Relaxed structures: Rb4SeTe

In Rb4SeTe, a fraction x of the Se atoms was replaced by S. Every composition used one cell of 12 atoms with 2 of these sites, and the atoms and the lattice relaxed.

Rb4SeTe (R-3m), relaxed in PBEsol (GPAW):
{"group": "R-3m", "cell": {"a": 5.79, "c": 28.365}, "sites": [["Rb", "6c", 0, 0, 0.1289], ["Rb", "6c", 0, 0, 0.3792], ["Se", "3b", 0, 0, 0.5], ["Te", "3a", 0, 0, 0]]}

Rb4SeTe (R-3m), relaxed in WC (SIESTA):
{"group": "R-3m", "cell": {"a": 5.808, "c": 28.413}, "sites": [["Rb", "6c", 0, 0, 0.1291], ["Rb", "6c", 0, 0, 0.3791], ["Se", "3b", 0, 0, 0.5], ["Te", "3a", 0, 0, 0]]}

Rb8SeSTe2 (P2/m), relaxed in PBEsol (GPAW):
{"group": "P2/m", "cell": {"a": 9.947, "b": 5.743, "c": 9.947, "beta": 109.5}, "sites": [["Rb", "2m", 0.1381, 0, 0.3788], ["Rb", "2m", 0.3901, 0, 0.1252], ["Rb", "2n", 0.1447, 0.5, 0.8823], ["Rb", "2n", 0.3901, 0.5, 0.6352], ["S", "1e", 0.5, 0.5, 0], ["Se", "1g", 0.5, 0, 0.5], ["Te", "1a", 0, 0, 0], ["Te", "1f", 0, 0.5, 0.5]]}

Rb8SeSTe2 (P2/m), relaxed in WC (SIESTA):
{"group": "P2/m", "cell": {"a": 9.957, "b": 5.762, "c": 9.985, "beta": 109.56}, "sites": [["Rb", "2m", 0.1379, 0, 0.3786], ["Rb", "2m", 0.3911, 0, 0.1258], ["Rb", "2n", 0.1443, 0.5, 0.8822], ["Rb", "2n", 0.391, 0.5, 0.6352], ["S", "1e", 0.5, 0.5, 0], ["Se", "1g", 0.5, 0, 0.5], ["Te", "1a", 0, 0, 0], ["Te", "1f", 0, 0.5, 0.5]]}

Rb4STe (R-3m), relaxed in r2SCAN (VASP):
{"group": "R-3m", "cell": {"a": 5.778, "c": 28.296}, "sites": [["Rb", "6c", 0, 0, 0.1313], ["Rb", "6c", 0, 0, 0.3819], ["S", "3b", 0, 0, 0.5], ["Te", "3a", 0, 0, 0]]}

Rb4STe (R-3m), relaxed in PBEsol (GPAW):
{"group": "R-3m", "cell": {"a": 5.695, "c": 27.9}, "sites": [["Rb", "6c", 0, 0, 0.1311], ["Rb", "6c", 0, 0, 0.3818], ["S", "3b", 0, 0, 0.5], ["Te", "3a", 0, 0, 0]]}

Rb4STe (R-3m), relaxed in WC (SIESTA):
{"group": "R-3m", "cell": {"a": 5.719, "c": 27.896}, "sites": [["Rb", "6c", 0, 0, 0.1316], ["Rb", "6c", 0, 0, 0.3816], ["S", "3b", 0, 0, 0.5], ["Te", "3a", 0, 0, 0]]}
